TaNb3C4 (C2/m)

This crystal was built from TaNb3N4 (C2/m; itself made from NbN by substitution) by replacing N by C.

How was it computed?
Structure relaxed by PBEsol in the program VASP. Relaxed separately: the machine-learned potential MACE-MPA-0.

Computing times, on virtual CPUs of a shared server
Method | k-points | One run
PBEsol (VASP) | 13×13×7 | 2.9 min on 6 CPUs
MACE-MPA-0 | n/a | under 1 s on 1 CPU
One run is the wall time to compute the 8-atom cell from scratch, at fixed geometry with those k-points, plus any analysis of its bands, orbitals and charges, which differs between methods.

The density of states is a broadened average over interpolated bands, and can be 20% or more from the value at the Fermi level itself. The formation energy's elemental references include diamond-cubic C.

Where are the atoms?
The crystal is monoclinic (C2/m). Its primitive cell in fractional coordinates:
a, b, c = 5.448, 5.448, 5.448 Å; α, β, γ = 99.6°, 99.6°, 33.54°
C 0.1246 0.1246 0.3733
C 0.6239 0.6239 0.8763
C 0.3761 0.3761 0.1237
C 0.8754 0.8754 0.6267
Nb 0.2491 0.2491 0.749
Nb 0.7509 0.7509 0.251
Nb 0.5 0.5 0.5
Ta 0 0 0

What does the calculation predict?
Property | PBEsol | MACE-MPA-0
Formation energy (eV/atom) | −0.652 | −0.573
Volume per atom (Å³) | 11.00 | 11.37
Bulk modulus (GPa) | n/a | 347
Density of states at E_F (states/eV per atom) | 0.35 | n/a

It has no band gap in PBEsol, and the states at the Fermi level are mainly Nb d.

What has been measured?
A sample of this composition has been made, with a cell that fits Fm-3m (Demirskyi et al., 2022).

What is known of its stability?
At 0 K, MACE-MPA-0 finds no imaginary vibration in a supercell of 64 atoms.